Relaxed structures: ZrAsBr

In a sheet of ZrAsBr, one Br atom in 12 was replaced by O or S. All runs used one cell of 36 atoms, in which the atoms and the in-plane lattice relaxed.

A sheet of ZrAsBr, relaxed in LDA (VASP):
36
Lattice="0 12.9411 0 -11.2074 -6.4706 0 0 0 16.2729" pbc="T T F"
As -9.339 -3.235 6.527
As -5.604 -3.235 6.527
As -7.472 0 6.527
As -3.736 0 6.527
As 0 0 6.527
As -9.339 3.235 6.527
As -5.604 3.235 6.527
As -1.868 3.235 6.527
As -7.472 6.471 6.527
As -3.736 6.471 6.527
As 0 6.471 6.527
As -1.868 9.706 6.527
Zr -7.472 -4.314 7.922
Zr -9.339 -1.078 7.922
Zr -5.604 -1.078 7.922
Zr -1.868 -1.078 7.922
Zr -7.472 2.157 7.922
Zr -3.736 2.157 7.922
Zr 0 2.157 7.922
Zr -9.339 5.392 7.922
Zr -5.604 5.392 7.922
Zr -1.868 5.392 7.922
Zr -3.736 8.627 7.922
Zr 0 8.627 7.922
Br -9.339 -5.392 9.749
Br -7.472 -2.157 9.749
Br -3.736 -2.157 9.749
Br -9.339 1.078 9.749
Br -5.604 1.078 9.749
Br -1.868 1.078 9.749
Br -7.472 4.314 9.749
Br -3.736 4.314 9.749
Br 0 4.314 9.749
Br -5.604 7.549 9.749
Br -1.868 7.549 9.749
Br 0 10.784 9.749

O substituting for Br in a sheet of ZrAsBr, 1 in 12, relaxed in LDA (VASP) (doubtful):
36
Lattice="0 12.817 0 -11.0999 -6.4085 0 0 0 16.2729" pbc="T T F"
As -5.65 -3.262 6.545
As -9.25 -3.128 6.473
As -7.393 0.039 6.53
As -3.737 -0.013 6.53
As -0.066 -0.038 6.473
As -1.75 3.147 6.545
As -5.52 3.179 6.53
As -9.25 3.319 6.545
As -7.334 6.37 6.473
As -3.663 6.395 6.53
As -0.007 6.447 6.53
As -1.88 9.587 6.53
Zr -1.888 -1.09 7.936
Zr -9.25 -1.024 7.936
Zr -5.512 5.319 7.936
Zr -10.903 -4.386 8.029
Zr -7.597 -4.386 8.029
Zr -5.583 -1.106 7.954
Zr -3.651 2.127 7.954
Zr -11.083 2.184 7.954
Zr -7.417 2.184 7.954
Zr -1.817 5.302 7.954
Zr -9.25 5.568 8.029
Zr -3.749 8.535 7.954
O -9.25 -5.34 8.868
Br -11.055 -2.159 9.795
Br -7.444 -2.159 9.795
Br -3.731 -2.154 9.79
Br -1.808 1.041 9.795
Br -9.25 1.104 9.79
Br -5.55 1.068 9.758
Br -7.397 4.322 9.795
Br -3.669 4.254 9.79
Br -5.592 7.449 9.795
Br -1.85 7.477 9.758
Br -0.003 10.731 9.795

S substituting for Br in a sheet of ZrAsBr, 1 in 12, relaxed in LDA (VASP):
36
Lattice="0 12.8624 0 -11.1392 -6.4312 0 0 0 16.2729" pbc="T T F"
As -9.283 -3.182 6.498
As -5.607 -3.237 6.515
As -7.426 0.018 6.514
As -3.729 -0.009 6.514
As -0.029 -0.017 6.498
As -5.554 3.206 6.514
As -1.819 3.194 6.515
As -9.283 3.259 6.515
As -7.397 6.414 6.498
As -3.697 6.422 6.514
As 0 6.449 6.514
As -1.872 9.638 6.514
Zr -9.283 -1.058 7.929
Zr -5.591 -1.089 7.937
Zr -1.869 -1.079 7.929
Zr -3.687 2.134 7.937
Zr -11.135 2.171 7.937
Zr -7.431 2.171 7.937
Zr -1.835 5.342 7.937
Zr -5.557 5.352 7.929
Zr -3.739 8.565 7.937
Zr -11.052 -4.338 7.991
Zr -7.513 -4.338 7.991
Zr -9.283 5.46 7.991
S -9.283 -5.359 9.498
Br -5.57 1.072 9.745
Br -1.857 7.503 9.745
Br -3.73 -2.153 9.76
Br -11.126 -2.135 9.768
Br -7.439 -2.135 9.768
Br -9.283 1.091 9.76
Br -1.858 1.056 9.768
Br -7.412 4.294 9.768
Br -3.697 4.278 9.76
Br -5.568 7.488 9.768
Br -0.014 10.725 9.768
